Relaxed structures: Ta4Mo3

Films of Ta4Mo3 with (11-20) faces were cut to different thicknesses. Each has the bulk's composition, and bare surfaces. Indices refer to the conventional cell of the ordered crystal (R3m). On the cubic axes of the simpler crystal in which Mo and Ta aren't told apart, (11-20) is of the type {110}. The in-plane lattice was held at the bulk's, and all atoms relaxed.

The (11-20) surface of Ta4Mo3 (R3m), 4.5 Å film, relaxed in r2SCAN:
14
Lattice="7.0342 -0.0036 0 -2.9644 7.338 0 0 0 15.268" pbc="T T F"
Ta 3.764 5.824 6.443
Ta 5.512 3.613 6.521
Ta 4.812 0.542 6.578
Mo 3.003 2.589 6.645
Ta 1.164 4.716 6.554
Mo -0.768 6.833 6.64
Mo 0.402 1.603 6.719
Mo -1.08 5.272 8.549
Mo 0.714 3.164 8.628
Mo 1.521 6.258 8.623
Ta 2.646 1.047 8.714
Ta 3.33 4.211 8.69
Ta 4.029 7.282 8.747
Ta 5.247 2.155 8.825

The (11-20) surface of Ta4Mo3 (R3m), 4.5 Å film, relaxed in PBEsol:
14
Lattice="6.9953 0.0023 0 -2.942 7.2825 0 0 0 15.268" pbc="T T F"
Ta 5.49 3.593 6.525
Ta 3.745 5.78 6.458
Ta 4.789 0.549 6.578
Ta 1.156 4.679 6.552
Mo -0.754 6.791 6.646
Mo 0.4 1.584 6.722
Mo 2.985 2.573 6.659
Mo -1.071 5.225 8.546
Mo 0.717 3.15 8.622
Mo 1.514 6.214 8.609
Ta 2.627 1.037 8.716
Ta 3.318 4.19 8.69
Ta 4.019 7.235 8.743
Ta 5.216 2.139 8.809

The (11-20) surface of Ta4Mo3 (R3m), 6.8 Å film, relaxed in r2SCAN:
21
Lattice="7.0342 -0.0036 0 -2.9644 7.338 0 0 0 17.536" pbc="T T F"
Ta 3.79 5.798 6.428
Ta 4.794 0.524 6.536
Ta 5.537 3.623 6.489
Ta 1.147 4.749 6.535
Mo 0.441 1.611 6.618
Mo 2.934 2.623 6.556
Mo -0.75 6.789 6.587
Ta 2.627 1.054 8.768
Ta 5.217 2.128 8.768
Mo 0.722 3.152 8.768
Ta 3.332 4.205 8.768
Mo -1.073 5.259 8.768
Mo 1.504 6.276 8.768
Ta 4.068 7.322 8.768
Mo 0.441 1.611 10.918
Mo -0.75 6.789 10.949
Ta 4.794 0.524 11
Mo 2.934 2.623 10.98
Ta 5.537 3.623 11.047
Ta 1.147 4.749 11.001
Ta 3.79 5.798 11.108

The (11-20) surface of Ta4Mo3 (R3m), 6.8 Å film, relaxed in PBEsol:
21
Lattice="6.9953 0.0023 0 -2.942 7.2825 0 0 0 17.536" pbc="T T F"
Ta 4.771 0.529 6.54
Ta 5.514 3.604 6.501
Ta 1.137 4.711 6.544
Ta 3.769 5.756 6.45
Mo 0.437 1.594 6.629
Mo 2.92 2.607 6.574
Mo -0.733 6.746 6.601
Ta 2.611 1.046 8.768
Ta 5.19 2.115 8.768
Mo 0.722 3.135 8.768
Ta 3.318 4.178 8.768
Mo -1.062 5.219 8.768
Mo 1.499 6.231 8.768
Ta 4.052 7.272 8.768
Mo 0.437 1.594 10.907
Mo -0.733 6.746 10.935
Ta 4.771 0.529 10.996
Mo 2.92 2.607 10.962
Ta 5.514 3.604 11.035
Ta 1.137 4.711 10.992
Ta 3.769 5.756 11.086

The (11-20) surface of Ta4Mo3 (R3m), 9.1 Å film, relaxed in r2SCAN:
28
Lattice="7.0342 -0.0036 0 -2.9644 7.338 0 0 0 19.804" pbc="T T F"
Ta 3.787 5.798 6.441
Ta 5.539 3.632 6.497
Ta 4.792 0.517 6.551
Mo 0.452 1.609 6.63
Mo 2.947 2.608 6.574
Ta 1.143 4.733 6.551
Mo -0.771 6.804 6.595
Ta 3.328 4.195 8.734
Mo -1.065 5.265 8.732
Mo 1.49 6.287 8.744
Ta 2.625 1.059 8.776
Ta 5.233 2.123 8.756
Mo 0.725 3.148 8.755
Ta 4.07 7.332 8.755
Ta 5.552 3.663 11.049
Ta 1.143 4.728 11.028
Ta 3.751 5.792 11.048
Mo -0.758 6.818 11.049
Ta 4.81 0.526 11.07
Mo 0.417 1.596 11.072
Mo 2.972 2.618 11.06
Mo 0.711 3.135 13.209
Mo -1.03 5.278 13.174
Mo 1.465 6.277 13.23
Ta 2.625 1.064 13.253
Ta 3.309 4.186 13.253
Ta 4.057 7.301 13.307
Ta 5.269 2.129 13.363

The (11-20) surface of Ta4Mo3 (R3m), 9.1 Å film, relaxed in PBEsol:
28
Lattice="6.9953 0.0023 0 -2.942 7.2825 0 0 0 19.804" pbc="T T F"
Ta 5.515 3.614 6.517
Ta 3.768 5.759 6.469
Ta 4.766 0.52 6.563
Mo 2.931 2.59 6.597
Ta 1.137 4.697 6.564
Mo -0.751 6.756 6.617
Mo 0.447 1.598 6.653
Ta 3.314 4.169 8.739
Mo -1.054 5.223 8.738
Mo 1.485 6.242 8.75
Ta 2.609 1.051 8.783
Ta 5.203 2.111 8.762
Mo 0.725 3.129 8.762
Ta -2.941 7.279 8.762
Ta -1.47 3.637 11.042
Ta 1.138 4.693 11.021
Ta 3.732 5.752 11.042
Mo -0.746 6.77 11.042
Ta 4.785 0.528 11.065
Mo 0.417 1.582 11.066
Mo 2.956 2.6 11.054
Ta 2.608 1.056 13.24
Mo 0.72 3.115 13.187
Ta 3.295 4.161 13.241
Mo -1.024 5.24 13.151
Mo 1.46 6.231 13.207
Ta 5.239 2.118 13.335
Ta 4.044 7.255 13.287

The (11-20) surface of Ta4Mo3 (R3m), 11.3 Å film, relaxed in r2SCAN:
35
Lattice="7.0342 -0.0036 0 -2.9644 7.338 0 0 0 22.072" pbc="T T F"
Ta 3.792 5.793 6.426
Ta 4.793 0.52 6.538
Ta 5.534 3.627 6.483
Ta 1.138 4.734 6.547
Mo 0.455 1.599 6.611
Mo 2.94 2.616 6.556
Mo -0.766 6.801 6.58
Ta 0.001 0.001 8.747
Ta 5.23 2.125 8.744
Ta 3.323 4.193 8.736
Mo -1.062 5.265 8.744
Mo 1.495 6.282 8.742
Ta 2.628 1.055 8.77
Mo 0.719 3.148 8.752
Ta 4.8 0.519 11.036
Mo 0.439 1.604 11.036
Mo 2.952 2.628 11.036
Ta 5.55 3.662 11.036
Ta 1.143 4.74 11.036
Ta 3.77 5.793 11.036
Mo -0.754 6.803 11.036
Ta 0.001 0.001 13.325
Ta 2.628 1.055 13.302
Ta 5.23 2.125 13.328
Mo 0.719 3.148 13.32
Ta 3.323 4.193 13.336
Mo -1.062 5.265 13.328
Mo 1.495 6.282 13.33
Ta 4.793 0.52 15.534
Mo 0.455 1.599 15.461
Mo 2.94 2.616 15.516
Ta 1.138 4.734 15.525
Mo -0.766 6.801 15.492
Ta 5.534 3.627 15.589
Ta 3.792 5.793 15.646

The (11-20) surface of Ta4Mo3 (R3m), 11.3 Å film, relaxed in PBEsol:
35
Lattice="6.9953 0.0023 0 -2.942 7.2825 0 0 0 22.072" pbc="T T F"
Ta 5.512 3.611 6.511
Ta 3.77 5.754 6.462
Ta 4.768 0.524 6.556
Mo 0.448 1.59 6.641
Mo 2.926 2.598 6.587
Ta 1.133 4.698 6.565
Mo -0.746 6.754 6.61
Ta 3.31 4.167 8.749
Ta 0.002 0 8.761
Ta 2.611 1.047 8.783
Ta 5.201 2.113 8.757
Mo 0.72 3.129 8.765
Mo -1.051 5.224 8.756
Mo 1.49 6.236 8.754
Ta 4.775 0.521 11.036
Mo 0.435 1.589 11.036
Mo 2.935 2.611 11.036
Ta -1.468 3.638 11.036
Ta 1.136 4.702 11.036
Ta 3.749 5.751 11.036
Mo -0.74 6.754 11.036
Ta 0.002 0 13.311
Ta 2.611 1.047 13.289
Ta 5.201 2.113 13.315
Mo 0.72 3.129 13.307
Ta 3.31 4.167 13.323
Mo -1.051 5.224 13.316
Mo 1.49 6.236 13.318
Mo 0.448 1.59 15.431
Ta 4.768 0.524 15.516
Mo 2.926 2.598 15.485
Ta 1.133 4.698 15.507
Mo -0.746 6.754 15.462
Ta 5.512 3.611 15.561
Ta 3.77 5.754 15.61
